Relaxed structures: CdSnO3

In CdSnO3, one Sn atom in 8 was replaced by Cu or Au. All runs used one cell of 40 atoms, in which the atoms and the lattice relaxed.

Cu substituting for Sn in CdSnO3 (R-3), 1 in 8, spin-polarized, relaxed in r2SCAN:
{"group": "R3", "cell": {"a": 10.875, "c": 14.991}, "sites": [["Cd", "3a", 0, 0, 0.1339], ["Cd", "3a", 0, 0, 0.8624], ["Cd", "9b", 0.0023, 0.5007, 0.1354], ["Cd", "9b", 0.1686, 0.3392, 0.2007], ["Cu", "3a", 0, 0, 0.6599], ["O", "9b", 0.0074, 0.8595, 0.7407], ["O", "9b", 0.0077, 0.8148, 0.0761], ["O", "9b", 0.0089, 0.3168, 0.077], ["O", "9b", 0.0246, 0.1662, 0.5932], ["O", "9b", 0.0264, 0.676, 0.5882], ["O", "9b", 0.1499, 0.4702, 0.5888], ["O", "9b", 0.1569, 0.0138, 0.2568], ["O", "9b", 0.1774, 0.1512, 0.4098], ["Sn", "3a", 0, 0, 0.3453], ["Sn", "9b", 0.0013, 0.5, 0.6542], ["Sn", "9b", 0.0069, 0.5044, 0.3454]]}

Cu substituting for Sn in CdSnO3 (R-3), 1 in 8, spin-polarized, relaxed in PBEsol:
{"group": "R3", "cell": {"a": 10.885, "c": 14.92}, "sites": [["Cd", "3a", 0, 0, 0.1332], ["Cd", "3a", 0, 0, 0.863], ["Cd", "9b", 0.0024, 0.5007, 0.1348], ["Cd", "9b", 0.1685, 0.3396, 0.2016], ["Cu", "3a", 0, 0, 0.6596], ["O", "9b", 0.0063, 0.8596, 0.7411], ["O", "9b", 0.0081, 0.8152, 0.0768], ["O", "9b", 0.0094, 0.3172, 0.0777], ["O", "9b", 0.0247, 0.1661, 0.5925], ["O", "9b", 0.0263, 0.6765, 0.5873], ["O", "9b", 0.1507, 0.4705, 0.5882], ["O", "9b", 0.1564, 0.0133, 0.2561], ["O", "9b", 0.1779, 0.1517, 0.4105], ["Sn", "3a", 0, 0, 0.3457], ["Sn", "9b", 0.0014, 0.5, 0.6538], ["Sn", "9b", 0.0071, 0.5046, 0.3458]]}

Au substituting for Sn in CdSnO3 (R-3), 1 in 8, spin-polarized, relaxed in r2SCAN:
40
Lattice="-5.4758 -3.145 5.0173 5.455 -3.1743 4.9761 -0.0358 6.3639 5.0249" pbc="T T T"
Cd -0.018 0.016 2.019
O 0.906 -1.325 3.862
O -1.645 -0.144 3.855
O 0.667 1.514 3.87
Sn -2.758 -1.57 4.835
Sn 2.704 -1.577 4.811
Sn -0.028 3.195 4.819
Sn -0.031 0.026 5.197
O 2.052 -3.078 6.131
O 4.339 -1.414 6.146
O -0.735 1.711 6.146
O -3.451 -3.051 6.166
O -1.144 -1.39 6.172
O -3.702 -0.23 6.184
O 1.76 -0.233 6.157
O 1.573 3.345 6.175
O -0.979 4.539 6.156
Cd 0.008 -3.106 7.016
Cd 2.676 1.606 6.988
Cd -2.754 1.574 7.07
Cd -2.743 -1.554 8.019
Cd 2.73 -1.553 7.998
Cd -0.065 3.218 8.004
O 0.71 -1.789 8.797
O 3.647 0.309 8.805
O 3.334 3.103 8.838
O 0.903 -4.545 8.865
O -1.681 -3.287 8.881
O -1.807 0.272 8.937
O -4.377 1.472 8.873
O 1.012 1.483 8.892
O -2.096 3.111 8.895
Au -0.015 0.051 9.89
Sn -0.024 -3.147 10.165
Sn 2.692 1.624 10.167
Sn -2.765 1.637 10.255
O -0.738 -1.43 11.111
O 1.617 0.126 11.102
O -1.057 1.461 11.34
Cd -0.076 0.033 12.993

Au substituting for Sn in CdSnO3 (R-3), 1 in 8, spin-polarized, relaxed in PBEsol:
40
Lattice="-5.4814 -3.1503 4.9952 5.4628 -3.177 4.9582 -0.0324 6.3628 4.999" pbc="T T T"
Cd -0.016 0.013 2.001
O 0.904 -1.33 3.835
O -1.643 -0.138 3.828
O 0.674 1.507 3.842
Sn -2.758 -1.573 4.806
Sn 2.709 -1.58 4.785
Sn -0.027 3.193 4.791
Sn -0.028 0.023 5.181
O -3.454 -3.053 6.148
O 2.052 -3.076 6.119
O 4.346 -1.424 6.128
O 1.772 -0.235 6.141
O -0.734 1.714 6.132
O -0.975 4.538 6.136
O -1.145 -1.402 6.156
O -3.699 -0.233 6.166
O 1.577 3.34 6.158
Cd 2.679 1.603 6.949
Cd 0.009 -3.108 6.983
Cd -2.754 1.571 7.025
Cd -2.746 -1.559 7.993
Cd 2.731 -1.561 7.975
Cd -0.058 3.208 7.98
O 0.904 -4.538 8.81
O -1.673 -3.292 8.825
O 0.704 -1.764 8.765
O 3.648 0.299 8.756
O -4.374 1.47 8.819
O -2.095 3.1 8.835
O 3.342 3.091 8.783
O -1.799 0.257 8.892
O 1.008 1.467 8.85
Au -0.016 0.041 9.852
Sn -0.022 -3.151 10.13
Sn 2.695 1.616 10.129
Sn -2.761 1.628 10.21
O -0.742 -1.426 11.077
O 1.609 0.112 11.065
O -1.023 1.447 11.272
Cd -0.069 0.025 12.959
